Relaxed structures: Y5Pt2Ag

One point defect at a time was put into Y5Pt2Ag: Y-on-Ag antisite; Pt vacancy. The perfect cell has 32 atoms. Its lattice was held, and the atoms relaxed.

Y5Pt2Ag (I4/mcm), relaxed in r2SCAN:
{"group": "I4/mcm", "cell": {"a": 7.806, "c": 13.339}, "sites": [["Ag", "4a", 0, 0, 0.25], ["Pt", "8h", 0.1366, 0.3634, 0], ["Y", "4c", 0, 0, 0], ["Y", "16l", 0.1609, 0.3391, 0.3618]]}

Y5Pt2Ag (started in I4/mcm), relaxed in PBEsol (doubtful: it relaxed to a cell whose proportions differ from the given one's by over 8%):
{"group": "Fmmm", "cell": {"a": 10.938, "b": 10.938, "c": 13.074}, "sites": [["Ag", "8f", 0.25, 0.25, 0.25], ["Pt", "8g", 0.1351, 0, 0], ["Pt", "8h", 0, 0.135, 0.5], ["Y", "8e", 0.25, 0.25, 0], ["Y", "16m", 0, 0.1615, 0.1391], ["Y", "16n", 0.1614, 0, 0.3608]]}

Y5Pt2Ag (started in I4/mcm), relaxed in r2SCAN+SOC:
{"group": "Fmmm", "cell": {"a": 11.026, "b": 11.026, "c": 13.355}, "sites": [["Ag", "8f", 0.25, 0.25, 0.25], ["Pt", "8g", 0.1361, 0, 0], ["Pt", "8h", 0, 0.1361, 0.5], ["Y", "8e", 0.25, 0.25, 0], ["Y", "16m", 0, 0.1613, 0.1377], ["Y", "16n", 0.1612, 0, 0.3624]]}

A neutral Y-on-Ag antisite in Y5Pt2Ag (I4/mcm), 32-atom cell, relaxed in r2SCAN:
{"group": "C222", "cell": {"a": 11.039, "b": 13.339, "c": 11.039}, "sites": [["Ag", "2a", 0, 0, 0], ["Ag", "2c", 0, 0.5, 0.5], ["Ag", "2d", 0, 0, 0.5], ["Pt", "4k", 0.25, 0.25, 0.6114], ["Pt", "4k", 0.25, 0.25, 0.8855], ["Pt", "8l", 0.113, 0.2413, 0.2522], ["Y", "2b", 0, 0.5, 0], ["Y", "4g", 0, 0.239, 0], ["Y", "4h", 0, 0.2343, 0.5], ["Y", "8l", 0.0837, 0.3806, 0.7403], ["Y", "8l", 0.0961, 0.1063, 0.7505], ["Y", "8l", 0.2408, 0.3877, 0.4096], ["Y", "8l", 0.2473, 0.1137, 0.0889]]}

A neutral Y-on-Ag antisite in Y5Pt2Ag (I4/mcm), 32-atom cell, relaxed in PBEsol (doubtful: it relaxed to a cell whose proportions differ from the given one's by over 8%):
{"group": "C222", "cell": {"a": 10.938, "b": 13.074, "c": 10.938}, "sites": [["Ag", "2a", 0, 0, 0], ["Ag", "2c", 0, 0.5, 0.5], ["Ag", "2d", 0, 0, 0.5], ["Pt", "4k", 0.25, 0.25, 0.6132], ["Pt", "4k", 0.25, 0.25, 0.8838], ["Pt", "8l", 0.1145, 0.2435, 0.2516], ["Y", "2b", 0, 0.5, 0], ["Y", "4g", 0, 0.2409, 0], ["Y", "4h", 0, 0.2372, 0.5], ["Y", "8l", 0.0845, 0.3831, 0.7404], ["Y", "8l", 0.0939, 0.1067, 0.75], ["Y", "8l", 0.2425, 0.3888, 0.4105], ["Y", "8l", 0.2461, 0.1127, 0.0885]]}

A neutral Y-on-Ag antisite in Y5Pt2Ag (I4/mcm), 32-atom cell, relaxed in r2SCAN+SOC:
{"group": "C222", "cell": {"a": 11.026, "b": 13.355, "c": 11.026}, "sites": [["Ag", "2a", 0, 0, 0], ["Ag", "2c", 0, 0.5, 0.5], ["Ag", "2d", 0, 0, 0.5], ["Pt", "4k", 0.25, 0.25, 0.6119], ["Pt", "4k", 0.25, 0.25, 0.885], ["Pt", "8l", 0.1135, 0.242, 0.2519], ["Y", "2b", 0, 0.5, 0], ["Y", "4g", 0, 0.2394, 0], ["Y", "4h", 0, 0.2357, 0.5], ["Y", "8l", 0.0841, 0.3803, 0.7403], ["Y", "8l", 0.0951, 0.1074, 0.7503], ["Y", "8l", 0.2416, 0.3872, 0.4099], ["Y", "8l", 0.247, 0.1143, 0.0886]]}

A neutral Pt vacancy in Y5Pt2Ag (I4/mcm), 32-atom cell, relaxed in r2SCAN:
{"group": "Cmm2", "cell": {"a": 11.039, "b": 13.339, "c": 11.039}, "sites": [["Ag", "4c", 0.25, 0.25, 0.0053], ["Ag", "4c", 0.25, 0.25, 0.4983], ["Pt", "2a", 0, 0, 0.6125], ["Pt", "2a", 0, 0, 0.8875], ["Pt", "2b", 0, 0.5, 0.3827], ["Pt", "4d", 0.1356, 0.5, 0.7558], ["Pt", "4d", 0.1389, 0, 0.2474], ["Y", "4d", 0.2445, 0, 0.9975], ["Y", "4d", 0.2492, 0, 0.4981], ["Y", "4e", 0, 0.1383, 0.4102], ["Y", "4e", 0, 0.1398, 0.0905], ["Y", "4e", 0, 0.3586, 0.9092], ["Y", "4e", 0, 0.362, 0.5893], ["Y", "8f", 0.1599, 0.3612, 0.2521], ["Y", "8f", 0.1611, 0.1383, 0.7477]]}

A neutral Pt vacancy in Y5Pt2Ag (I4/mcm), 32-atom cell, relaxed in PBEsol (doubtful: it relaxed to a cell whose proportions differ from the given one's by over 8%):
{"group": "Cmm2", "cell": {"a": 10.938, "b": 13.074, "c": 10.938}, "sites": [["Ag", "4c", 0.25, 0.25, 0.0048], ["Ag", "4c", 0.25, 0.25, 0.4983], ["Pt", "2a", 0, 0, 0.6142], ["Pt", "2a", 0, 0, 0.8853], ["Pt", "2b", 0, 0.5, 0.3818], ["Pt", "4d", 0.1342, 0.5, 0.7559], ["Pt", "4d", 0.1372, 0, 0.2478], ["Y", "4d", 0.2448, 0, 0.9971], ["Y", "4d", 0.2494, 0, 0.4983], ["Y", "4e", 0, 0.1394, 0.4108], ["Y", "4e", 0, 0.1401, 0.0898], ["Y", "4e", 0, 0.3576, 0.911], ["Y", "4e", 0, 0.3612, 0.5899], ["Y", "8f", 0.16, 0.3607, 0.2514], ["Y", "8f", 0.1614, 0.1395, 0.7476]]}

A neutral Pt vacancy in Y5Pt2Ag (I4/mcm), 32-atom cell, relaxed in r2SCAN+SOC:
{"group": "Cmm2", "cell": {"a": 11.026, "b": 13.355, "c": 11.026}, "sites": [["Ag", "4c", 0.25, 0.25, 0.0054], ["Ag", "4c", 0.25, 0.25, 0.4983], ["Pt", "2a", 0, 0, 0.6133], ["Pt", "2a", 0, 0, 0.8866], ["Pt", "2b", 0, 0.5, 0.3827], ["Pt", "4d", 0.135, 0.5, 0.7561], ["Pt", "4d", 0.1383, 0, 0.2474], ["Y", "4d", 0.2441, 0, 0.9968], ["Y", "4d", 0.2494, 0, 0.4984], ["Y", "4e", 0, 0.1377, 0.4107], ["Y", "4e", 0, 0.1392, 0.0902], ["Y", "4e", 0, 0.359, 0.909], ["Y", "4e", 0, 0.3627, 0.5892], ["Y", "8f", 0.1605, 0.3619, 0.2524], ["Y", "8f", 0.1613, 0.138, 0.7474]]}
